Relaxed structures: Co2MnGa

In Co2MnGa, one Mn atom in 8 was replaced by Zn or Mo. All runs used one cell of 32 atoms, in which the atoms and the lattice relaxed.

Zn substituting for Mn in Co2MnGa (Fm-3m), 1 in 8, spin-polarized, relaxed in r2SCAN:
{"group": "Fm-3m", "cell": {"a": 11.424}, "sites": [["Co", "32f", 0.1225, 0.1225, 0.1225], ["Co", "32f", 0.1254, 0.1254, 0.3746], ["Ga", "8c", 0.25, 0.25, 0.25], ["Ga", "24e", 0, 0, 0.2542], ["Mn", "4b", 0, 0, 0.5], ["Mn", "24d", 0, 0.25, 0.25], ["Zn", "4a", 0, 0, 0]]}

Zn substituting for Mn in Co2MnGa (Fm-3m), 1 in 8, spin-polarized, relaxed in PBEsol:
{"group": "Fm-3m", "cell": {"a": 11.273}, "sites": [["Co", "32f", 0.1252, 0.1252, 0.3748], ["Co", "32f", 0.1262, 0.1262, 0.1262], ["Ga", "8c", 0.25, 0.25, 0.25], ["Ga", "24e", 0, 0, 0.2512], ["Mn", "4b", 0, 0, 0.5], ["Mn", "24d", 0, 0.25, 0.25], ["Zn", "4a", 0, 0, 0]]}

Mo substituting for Mn in Co2MnGa (Fm-3m), 1 in 8, spin-polarized, relaxed in r2SCAN:
{"group": "Fm-3m", "cell": {"a": 11.406}, "sites": [["Co", "32f", 0.1244, 0.1244, 0.1244], ["Co", "32f", 0.1254, 0.1254, 0.3746], ["Ga", "8c", 0.25, 0.25, 0.25], ["Ga", "24e", 0, 0, 0.2532], ["Mn", "4b", 0, 0, 0.5], ["Mn", "24d", 0, 0.25, 0.25], ["Mo", "4a", 0, 0, 0]]}

Mo substituting for Mn in Co2MnGa (Fm-3m), 1 in 8, spin-polarized, relaxed in PBEsol:
{"group": "Fm-3m", "cell": {"a": 11.323}, "sites": [["Co", "32f", 0.1249, 0.1249, 0.1249], ["Co", "32f", 0.1255, 0.1255, 0.3745], ["Ga", "8c", 0.25, 0.25, 0.25], ["Ga", "24e", 0, 0, 0.253], ["Mn", "4b", 0, 0, 0.5], ["Mn", "24d", 0, 0.25, 0.25], ["Mo", "4a", 0, 0, 0]]}
